Relaxed structures: Ca2NF

In Ca2NF, every Ca atom was replaced by Mg, Zn or Cd. Each began in the structure of Ca2NF, and the atoms and the lattice relaxed within its symmetry.

Ca2NF (Fd-3m), relaxed in r2SCAN (VASP):
{"group": "Fd-3m", "origin": 2, "cell": {"a": 9.951}, "sites": [["Ca", "32e", 0.0103, 0.0103, 0.2397], ["F", "16d", 0, 0, 0.5], ["N", "16c", 0, 0, 0]]}

Ca2NF (Fd-3m), relaxed in PBEsol (VASP):
{"group": "Fd-3m", "origin": 2, "cell": {"a": 9.886}, "sites": [["Ca", "32e", 0.0103, 0.0103, 0.2397], ["F", "16d", 0, 0, 0.5], ["N", "16c", 0, 0, 0]]}

Mg2NF (Fd-3m), unstable to distortion according to a learned potential, relaxed in r2SCAN (VASP):
{"group": "Fd-3m", "origin": 2, "cell": {"a": 8.88}, "sites": [["F", "16d", 0, 0, 0.5], ["Mg", "32e", 0.0166, 0.0166, 0.2334], ["N", "16c", 0, 0, 0]]}

Mg2NF (Fd-3m), unstable to distortion according to a learned potential, relaxed in PBEsol (VASP):
{"group": "Fd-3m", "origin": 2, "cell": {"a": 8.908}, "sites": [["F", "16d", 0, 0, 0.5], ["Mg", "32e", 0.0165, 0.0165, 0.2335], ["N", "16c", 0, 0, 0]]}

Zn2NF (Fd-3m), unstable to distortion according to a learned potential, relaxed in r2SCAN (VASP):
{"group": "Fd-3m", "origin": 2, "cell": {"a": 8.887}, "sites": [["F", "16d", 0, 0, 0.5], ["N", "16c", 0, 0, 0], ["Zn", "32e", 0.0175, 0.0175, 0.2325]]}

Zn2NF (Fd-3m), unstable to distortion according to a learned potential, relaxed in PBEsol (VASP):
{"group": "Fd-3m", "origin": 2, "cell": {"a": 8.876}, "sites": [["F", "16d", 0, 0, 0.5], ["N", "16c", 0, 0, 0], ["Zn", "32e", 0.0177, 0.0177, 0.2323]]}

Cd2NF (Fd-3m), unstable to distortion according to a learned potential, relaxed in PBEsol (VASP):
{"group": "Fd-3m", "origin": 2, "cell": {"a": 9.729}, "sites": [["Cd", "32e", 0.0128, 0.0128, 0.2372], ["F", "16d", 0, 0, 0.5], ["N", "16c", 0, 0, 0]]}

Cd2NF (Fd-3m), held on the lattice of Ca2NF, relaxed in r2SCAN (VASP):
{"group": "Fd-3m", "origin": 2, "cell": {"a": 9.952}, "sites": [["Cd", "32e", 0.0139, 0.0139, 0.2361], ["F", "16d", 0, 0, 0.5], ["N", "16c", 0, 0, 0]]}

Cd2NF (Fd-3m), held on the lattice of Ca2NF, relaxed in PBEsol (VASP):
{"group": "Fd-3m", "origin": 2, "cell": {"a": 9.886}, "sites": [["Cd", "32e", 0.0139, 0.0139, 0.2361], ["F", "16d", 0, 0, 0.5], ["N", "16c", 0, 0, 0]]}
